Relaxed structures: MnFeNi6

Biaxial strain was applied to MnFeNi6 in the (001) plane. Positive strain is tensile. The atoms and the rest of the lattice relaxed, so that the only stress is the imposed one.

MnFeNi6 (P4/mmm), -1% biaxial strain in the (001) plane, spin-polarized, relaxed in PBE (VASP):
{"group": "P4/mmm", "cell": {"a": 3.524, "c": 7.186}, "sites": [["Fe", "1b", 0, 0, 0.5], ["Mn", "1a", 0, 0, 0], ["Ni", "1c", 0.5, 0.5, 0], ["Ni", "1d", 0.5, 0.5, 0.5], ["Ni", "4i", 0, 0.5, 0.2541]]}

MnFeNi6 (P4/mmm), +1% biaxial strain in the (001) plane, spin-polarized, relaxed in PBE (VASP):
{"group": "P4/mmm", "cell": {"a": 3.595, "c": 7.028}, "sites": [["Fe", "1b", 0, 0, 0.5], ["Mn", "1a", 0, 0, 0], ["Ni", "1c", 0.5, 0.5, 0], ["Ni", "1d", 0.5, 0.5, 0.5], ["Ni", "4i", 0, 0.5, 0.2544]]}

MnFeNi6 (P4/mmm), +2% biaxial strain in the (001) plane, spin-polarized, relaxed in PBE (VASP):
{"group": "P4/mmm", "cell": {"a": 3.63, "c": 6.947}, "sites": [["Fe", "1b", 0, 0, 0.5], ["Mn", "1a", 0, 0, 0], ["Ni", "1c", 0.5, 0.5, 0], ["Ni", "1d", 0.5, 0.5, 0.5], ["Ni", "4i", 0, 0.5, 0.2546]]}

MnFeNi6 (P4/mmm), +2% biaxial strain in the (001) plane, other dimensions held, spin-polarized, relaxed in PBE (VASP):
{"group": "P4/mmm", "cell": {"a": 3.63, "c": 7.108}, "sites": [["Fe", "1b", 0, 0, 0.5], ["Mn", "1a", 0, 0, 0], ["Ni", "1c", 0.5, 0.5, 0], ["Ni", "1d", 0.5, 0.5, 0.5], ["Ni", "4i", 0, 0.5, 0.2548]]}
